Crystal record: HfNbC2 (C2/c)

This crystal was built from HfNbC2 (Pmmn; itself made from HfC by substitution) by rearranging the Nb and Hf atoms into a pattern of space group C2/c.

The geometry is from PBE (VASP, 520 eV cutoff) under symmetry constraints. Values from the machine-learned potential PET-OMat-S follow a separate relaxation.

Computing times, on virtual CPUs of a shared server
Method | k-points | One run
PBE (VASP) | 6×6×6 | 2.9 min on 6 CPUs
PET-OMat-S | n/a | under 1 s on 1 CPU
One run is the wall time to compute the 16-atom cell from scratch, at fixed geometry with those k-points, plus any analysis of its bands, orbitals and charges, which differs between methods.

The density of states is a broadened average over interpolated bands, and can be 20% or more from the value at the Fermi level itself. The formation energy's elemental references include diamond-cubic C. The k-mesh alone can make changes of about 3% in the density of states, so its trend here is hardly resolved.

Property | Method and value
Formation energy (eV/atom) | PBE gives −0.833, PET-OMat-S gives −0.787
Volume per atom (Å³) | PBE gives 11.84, PET-OMat-S gives 11.92
Bulk modulus (GPa) | PET-OMat-S gives 257
Density of states within 0.4 eV of E_F (states/eV per atom) | PBE gives 0.29

It has no band gap in PBE, and the states at the Fermi level are mainly Nb d and C p.

At 0 K, PET-OMat-S finds no imaginary vibration in a supercell of 64 atoms.

Monoclinic, C2/c (No. 15), with a = 6.449 Å, b = 12.877 Å, c = 5.586 Å, β = 125.2°
C 8f (0.242, 0.4376, 0.246), 8f (0.252, 0.1874, 0.253)
Nb 4e (0, 0.3119, 1/4), 4e (0, 0.5631, 1/4)
Hf 4e (0, 0.1870, 3/4), 4e (0, 0.0621, 1/4)